Relaxed structures: W3ReS6Se2

The amount of P in W3ReS6Se2 was varied, by putting it in place of one Se atom (next to 2 Re and 1 W) in cells of 36 and 24 atoms. In each cell the atoms and the lattice relaxed.

P substituting for Se (next to 2 Re and 1 W) in W3ReS6Se2 (Cm), 16.7% P, relaxed in PBE+D3(BJ) (VASP):
36
Lattice="-6.1852 4.7637 0.0357 6.1852 4.7637 -0.0357 1.5194 0 -10.8338" pbc="T T T"
Re 1.519 3.313 -10.797
Re 1.519 6.215 -10.797
S -0.1 1.616 -10.171
S -0.1 7.912 -10.171
S -0.234 4.764 -10.145
Se 3.084 1.644 -9.696
P 3.066 4.764 -9.659
Se 3.084 7.883 -9.696
W 1.117 4.764 -8.162
W 1.113 1.585 -8.102
W 1.113 7.943 -8.102
S 5.606 4.764 -7.488
S -0.571 3.169 -7.449
S -0.571 6.359 -7.449
S 2.539 3.185 -7.005
S -3.635 4.764 -6.955
S 2.539 6.342 -7.005
W 6.913 4.764 -5.455
W 0.723 3.18 -5.419
W 0.723 6.347 -5.419
S -0.959 1.588 -4.733
S -0.963 4.764 -4.734
S -0.959 7.939 -4.733
S 2.169 1.594 -4.321
S 2.174 4.764 -4.327
S 2.169 7.933 -4.321
W 0.368 1.586 -2.727
W 0.375 4.764 -2.735
W 0.368 7.941 -2.727
S -1.277 3.182 -2.015
S 4.907 4.764 -2.045
S -1.277 6.345 -2.015
Se 1.967 3.187 -1.558
Se 1.967 6.34 -1.558
Se -4.222 4.764 -1.537
Re -6.183 4.764 0.033

P substituting for Se (next to 2 Re and 1 W) in W3ReS6Se2 (Cm), 25% P, relaxed in PBE+D3(BJ) (VASP):
24
Lattice="-0.0055 -6.3501 -0.0003 6.1672 -1.5821 -0.0358 -1.5127 3.1743 10.838" pbc="T T T"
Re -0.001 -6.232 0.035
Re 6.155 -4.875 -0.002
S 4.567 -3.167 0.625
S 4.42 -6.344 0.656
Se 1.539 -1.594 1.115
P 1.522 -4.76 1.174
W 5.757 -6.345 2.646
W 5.762 -3.171 2.7
S 4.075 -4.749 3.352
S 4.079 -1.589 3.353
S 1.025 -3.187 3.825
S 1.026 0.008 3.826
W 5.381 -4.762 5.379
W 5.38 -1.578 5.38
S 3.698 -3.17 6.065
S 3.699 0.008 6.066
S 0.655 -4.765 6.515
S 0.66 -1.588 6.508
W 5.029 -3.17 8.067
W 5.026 0.006 8.07
S 3.381 -4.753 8.789
S 3.381 -1.584 8.785
Se 0.442 -3.173 9.279
Se 0.442 -0.005 9.286
